Relaxed structures: Zr6PtPd

In Zr6PtPd, every Pd atom was replaced by Cu, Zn or Ag. Each began in the structure of Zr6PtPd, and the atoms and the lattice relaxed within its symmetry.

Zr6PtPd (Pm-3), relaxed in LDA (VASP):
{"group": "Pm-3", "cell": {"a": 5.355}, "sites": [["Pd", "1a", 0, 0, 0], ["Pt", "1b", 0.5, 0.5, 0.5], ["Zr", "6f", 0, 0.5, 0.2514]]}

Zr6PtPd (Pm-3), relaxed in TM (VASP):
{"group": "Pm-3", "cell": {"a": 5.431}, "sites": [["Pd", "1a", 0, 0, 0], ["Pt", "1b", 0.5, 0.5, 0.5], ["Zr", "6f", 0, 0.5, 0.2521]]}

Zr6PtPd (Pm-3), relaxed in HISS (our DFT code):
{"group": "Pm-3", "cell": {"a": 5.453}, "sites": [["Pd", "1a", 0, 0, 0], ["Pt", "1b", 0.5, 0.5, 0.5], ["Zr", "6f", 0, 0.5, 0.2572]]}

Zr6PtCu (Pm-3), relaxed in PBEsol (our DFT code):
{"group": "Pm-3", "cell": {"a": 5.38}, "sites": [["Cu", "1a", 0, 0, 0], ["Pt", "1b", 0.5, 0.5, 0.5], ["Zr", "6f", 0, 0.5, 0.2504]]}

Zr6PtCu (Pm-3), relaxed in LDA (VASP):
{"group": "Pm-3", "cell": {"a": 5.337}, "sites": [["Cu", "1a", 0, 0, 0], ["Pt", "1b", 0.5, 0.5, 0.5], ["Zr", "6f", 0, 0.5, 0.2498]]}

Zr6PtCu (Pm-3), relaxed in r2SCAN+SOC (our DFT code):
{"group": "Pm-3", "cell": {"a": 5.44}, "sites": [["Cu", "1a", 0, 0, 0], ["Pt", "1b", 0.5, 0.5, 0.5], ["Zr", "6f", 0, 0.5, 0.2516]]}

Zr6PtCu (Pm-3), relaxed in HISS (our DFT code):
{"group": "Pm-3", "cell": {"a": 5.446}, "sites": [["Cu", "1a", 0, 0, 0], ["Pt", "1b", 0.5, 0.5, 0.5], ["Zr", "6f", 0, 0.5, 0.2582]]}

Zr6PtCu (Pm-3), relaxed in HSE06 (our DFT code):
{"group": "Pm-3", "cell": {"a": 5.443}, "sites": [["Cu", "1a", 0, 0, 0], ["Pt", "1b", 0.5, 0.5, 0.5], ["Zr", "6f", 0, 0.5, 0.2561]]}

Zr6PtZn (Pm-3), relaxed in r2SCAN (our DFT code):
{"group": "Pm-3", "cell": {"a": 5.466}, "sites": [["Pt", "1b", 0.5, 0.5, 0.5], ["Zn", "1a", 0, 0, 0], ["Zr", "6f", 0, 0.5, 0.2536]]}

Zr6PtZn (Pm-3), relaxed in LDA (VASP):
{"group": "Pm-3", "cell": {"a": 5.357}, "sites": [["Pt", "1b", 0.5, 0.5, 0.5], ["Zn", "1a", 0, 0, 0], ["Zr", "6f", 0, 0.5, 0.252]]}

Zr6PtZn (Pm-3), relaxed in r2SCAN+SOC (our DFT code):
{"group": "Pm-3", "cell": {"a": 5.464}, "sites": [["Pt", "1b", 0.5, 0.5, 0.5], ["Zn", "1a", 0, 0, 0], ["Zr", "6f", 0, 0.5, 0.2538]]}

Zr6PtZn (Pm-3), relaxed in HISS (our DFT code):
{"group": "Pm-3", "cell": {"a": 5.473}, "sites": [["Pt", "1b", 0.5, 0.5, 0.5], ["Zn", "1a", 0, 0, 0], ["Zr", "6f", 0, 0.5, 0.2575]]}

Zr6PtZn (Pm-3), relaxed in HSE06 (our DFT code):
{"group": "Pm-3", "cell": {"a": 5.468}, "sites": [["Pt", "1b", 0.5, 0.5, 0.5], ["Zn", "1a", 0, 0, 0], ["Zr", "6f", 0, 0.5, 0.256]]}

Zr6PtAg (Pm-3), relaxed in PBEsol (our DFT code):
{"group": "Pm-3", "cell": {"a": 5.431}, "sites": [["Ag", "1a", 0, 0, 0], ["Pt", "1b", 0.5, 0.5, 0.5], ["Zr", "6f", 0, 0.5, 0.2547]]}

Zr6PtAg (Pm-3), relaxed in LDA (VASP):
{"group": "Pm-3", "cell": {"a": 5.388}, "sites": [["Ag", "1a", 0, 0, 0], ["Pt", "1b", 0.5, 0.5, 0.5], ["Zr", "6f", 0, 0.5, 0.2547]]}

Zr6PtAg (Pm-3), relaxed in TM (VASP):
{"group": "Pm-3", "cell": {"a": 5.466}, "sites": [["Ag", "1a", 0, 0, 0], ["Pt", "1b", 0.5, 0.5, 0.5], ["Zr", "6f", 0, 0.5, 0.2548]]}

Zr6PtAg (Pm-3), relaxed in r2SCAN+SOC (our DFT code):
{"group": "Pm-3", "cell": {"a": 5.492}, "sites": [["Ag", "1a", 0, 0, 0], ["Pt", "1b", 0.5, 0.5, 0.5], ["Zr", "6f", 0, 0.5, 0.2562]]}

Zr6PtAg (Pm-3), relaxed in HISS (our DFT code):
{"group": "Pm-3", "cell": {"a": 5.488}, "sites": [["Ag", "1a", 0, 0, 0], ["Pt", "1b", 0.5, 0.5, 0.5], ["Zr", "6f", 0, 0.5, 0.2605]]}

Zr6PtAg (Pm-3), relaxed in HSE06 (our DFT code):
{"group": "Pm-3", "cell": {"a": 5.486}, "sites": [["Ag", "1a", 0, 0, 0], ["Pt", "1b", 0.5, 0.5, 0.5], ["Zr", "6f", 0, 0.5, 0.2589]]}
